Cu2HgGeTeS3 (Cm)

This crystal was modelled from Cu2HgGeS4 (I-42m) by replacing 25% of the S by Te in an ordered pattern.

How was it computed?
VASP relaxed the cell in r2SCAN, with PBE PAW potentials (S, Cu, Ge_d, Te, Hg), a 500 eV cutoff, Gaussian smearing of 0.02 eV. That geometry also served for the hybrid HSE06 (VASP). A copy was also relaxed with PBEsol (GPAW).

Computing times, on virtual CPUs of a shared Intel Xeon server
Method | k-points | One run
r2SCAN (VASP) | 6×6×6 | not given
PBEsol (GPAW) | 6×6×6 | 6.4 min on 2 CPUs
HSE06 (VASP) | 3×3×3 | not given
HSE12 (VASP) | 3×3×3 | not given
One run is the wall time to compute the 8-atom cell from scratch, at fixed geometry with those k-points, plus any analysis of its bands, orbitals and charges, which differs between methods.

Spin-orbit coupling is left out of the properties listed below, though the crystal holds Hg and Te. The formation energy's elemental references include the S8 molecule. Optical values are for the mean permittivity over polarisations, from direct transitions, broadened by 0.1 eV or more, and lack excitons, local fields and phonons. They have a k-mesh of their own (10×10×10), which can leave them a few per cent off. For HSE06 they come from the transitions of r2SCAN, all moved by the difference between the direct gaps, which can jump by a few tenths of an eV where that gap changes its k-point or its bands. The onset of absorption is not the band gap. In tests on known crystals, it was typically 23% too low in PBEsol and 8% too low in r2SCAN, but 9% too high with the hybrid HSE06.

Where are the atoms?
The crystal is monoclinic (Cm). Its primitive cell in extended XYZ format, in Å:
8
Lattice="-2.8954 2.8954 5.4829 2.8021 -2.8021 5.3861 2.8807 2.7874 -5.4345" pbc="T T T"
Te 1.258 -1.258 3.87
S 1.544 1.581 1.499
S -1.347 1.347 4.066
S 1.207 1.336 6.933
Cu 3.002 0.137 2.587
Cu -0.152 2.681 2.636
Ge -0.127 0.127 5.541
Hg -2.845 2.845 5.525

What does the calculation predict?
Method | Band gap (eV) | Formation energy (eV/atom) | Volume per atom (Å³) | Onset of strong absorption (10 per μm), in eV
r2SCAN | 0.20 | −0.298 | 21.93 | 1.52
HSE06 | 0.88 | n/a | n/a | 1.88
PBEsol | 0.02 | −0.262 | 21.54 | 1.22

The r2SCAN gap is so narrow that the bands may be crossed or inverted. The hybrid HSE12 in the program VASP disagrees on the band gap, giving 1.19 eV.

What is known of its stability?
Its r2SCAN energy of mixing from Cu2HgGeS4 and Cu2HgGeTe4 in the I-42m structure is +29 meV/atom.